Relaxed structures: SnGe4S4Te

One point defect at a time was put into SnGe4S4Te: S vacancy (site 1 of 4); Ge vacancy (site 1 of 4). The perfect cell has 30 atoms. Its lattice was held, and the atoms relaxed.

SnGe4S4Te (Cm), relaxed in PBEsol (VASP):
{"group": "Cm", "cell": {"a": 6.746, "b": 3.895, "c": 16.517, "beta": 97.83}, "sites": [["Ge", "2a", 0.0911, 0.5, 0.7949], ["Ge", "2a", 0.1956, 0, 0.6096], ["Ge", "2a", 0.3045, 0.5, 0.4244], ["Ge", "2a", 0.4909, 0.5, 0.979], ["S", "2a", 0.0068, 0.5, 0.5039], ["S", "2a", 0.1123, 0, 0.3192], ["S", "2a", 0.2941, 0, 0.8746], ["S", "2a", 0.4002, 0.5, 0.6895], ["Sn", "2a", 0.409, 0, 0.2241], ["Te", "2a", 0.1955, 0.5, 0.0809]]}

A neutral S vacancy (site 1 of 4) in SnGe4S4Te (Cm), 30-atom cell, relaxed in PBEsol (VASP):
29
Lattice="0 6.7463 0 -5.8425 -3.3732 0 -1.9475 1.1244 16.3629" pbc="T T T"
Ge -2 3.403 0.403
Ge -3.872 -0.125 0.485
Ge -5.723 3.416 0.485
S -5.839 1.098 2.075
S -1.923 1.135 2.075
Ge -5.88 -1.102 3.328
Ge -3.938 2.208 3.308
Ge -1.934 5.679 3.308
S -3.882 0.317 4.922
S -6.111 3.203 4.922
S -1.688 3.223 4.948
Ge -5.868 1.127 6.335
Ge -1.962 1.146 6.335
Ge -3.93 4.518 6.589
S -5.692 -1.211 8.031
S -3.896 2.406 8.026
S -2.085 5.544 8.026
Ge -2.067 3.442 9.436
Ge -3.914 -0.061 9.464
Ge -5.799 3.42 9.464
S -3.904 4.503 10.982
S -5.833 1.125 11.115
S -1.944 1.116 11.115
Sn -3.934 2.211 12.696
Sn -1.934 5.674 12.696
Sn -5.829 -1.132 12.843
Te -1.934 3.366 15.128
Te -3.812 0.032 15.15
Te -5.829 3.285 15.15

A neutral Ge vacancy (site 1 of 4) in SnGe4S4Te (Cm), 30-atom cell, relaxed in PBEsol (VASP):
29
Lattice="0 6.7463 0 -5.8425 -3.3732 0 -1.9475 1.1244 16.3629" pbc="T T T"
Ge -3.891 -0.08 0.281
Ge -5.771 3.41 0.281
S -4.074 4.601 1.837
S -1.955 1.031 1.972
S -5.766 1.178 1.972
Ge -5.806 -1.145 3.229
Ge -3.875 2.099 3.312
Ge -1.808 5.68 3.312
S -3.923 0.139 4.974
S -5.977 3.328 4.974
S -1.915 3.354 5.146
Ge -5.822 1.116 6.36
Ge -1.93 1.111 6.36
Ge -3.708 4.39 6.541
S -3.889 2.391 8.12
S -2.067 5.545 8.12
S -5.875 -1.106 8.157
Ge -1.924 3.36 9.492
Ge -3.914 -0.152 9.552
Ge -5.72 3.465 9.552
S -4.018 4.569 11.105
S -5.849 1.143 11.242
S -1.967 1.121 11.242
Sn -5.917 -1.081 12.896
Sn -3.887 2.172 12.874
Sn -1.877 5.654 12.874
Te -3.913 -0.046 14.917
Te -5.811 3.412 14.917
Te -2.051 3.433 14.966
